Crystal record: VTaNbC3 (P4mm)

The starting structure is that of TaC (Fm-3m), with 1/3 of the Ta replaced by Nb and 1/3 of the Ta replaced by V in one ordered arrangement.

Method
We optimised the atoms and lattice with plane-wave r2SCAN in our DFT code, keeping the symmetry. For comparison we relaxed it with the hybrid HSE06 (our DFT code) and PBEsol (our DFT code).

Computing times, on virtual CPUs of a shared AMD EPYC server
Method | k-points | One run
r2SCAN (our DFT code) | 10×10×3 | 58 s on 1 CPU
PBEsol (our DFT code) | 10×10×3 | 24 s on 1 CPU
r2SCAN+rVV10 (VASP) | 10×10×3 | not given
HSE06 (our DFT code) | 10×10×3 | 63 s on 6 CPUs
One run is the wall time to compute the 12-atom cell from scratch, at fixed geometry with those k-points, plus any analysis of its bands, orbitals and charges, which differs between methods.

The formation energy's elemental references include diamond-cubic C. HSE06 tends to make a metal's bands too wide and its moments too large, so a GGA is often nearer to measurement. The density of states is a broadened average over interpolated bands, and can be 20% or more from the value at the Fermi level itself.

Properties
Formation energy (eV/atom): r2SCAN gives −0.633, HSE06 gives −0.616, PBEsol gives −0.569
Volume per atom (Å³): r2SCAN gives 10.55, HSE06 gives 10.37, PBEsol gives 10.35
Bulk modulus (GPa): PBEsol gives 323
Density of states within 0.4 eV of E_F (states/eV per atom): r2SCAN gives 0.43, HSE06 gives 0.32, PBEsol gives 0.45
Shear modulus (GPa): PBEsol gives 213
Debye temperature from elasticity (K): PBEsol gives 711

It has no band gap in r2SCAN. It has none in HSE06 either.

Stability
At 0 K, PBEsol finds an imaginary vibration in a supercell of 384 atoms, which may only come from too few k-points.

Structure
data_VTaNbC3
_symmetry_space_group_name_H-M 'P4mm'
_symmetry_Int_Tables_number 99
_cell_length_a 3.106
_cell_length_b 3.106
_cell_length_c 13.125
_cell_angle_alpha 90
_cell_angle_beta 90
_cell_angle_gamma 90
loop_
_atom_site_label
_atom_site_fract_x
_atom_site_fract_y
_atom_site_fract_z
C1 0 0 0.1594
C2 0.5 0.5 0.3295
C3 0 0 0.5034
C4 0.5 0.5 0.6757
C5 0 0 0.8396
C6 0.5 0.5 0.9927
V1 0 0 0.992
V2 0.5 0.5 0.8427
Nb1 0.5 0.5 0.1546
Nb2 0.5 0.5 0.5013
Ta1 0 0 0.3329
Ta2 0 0 0.6761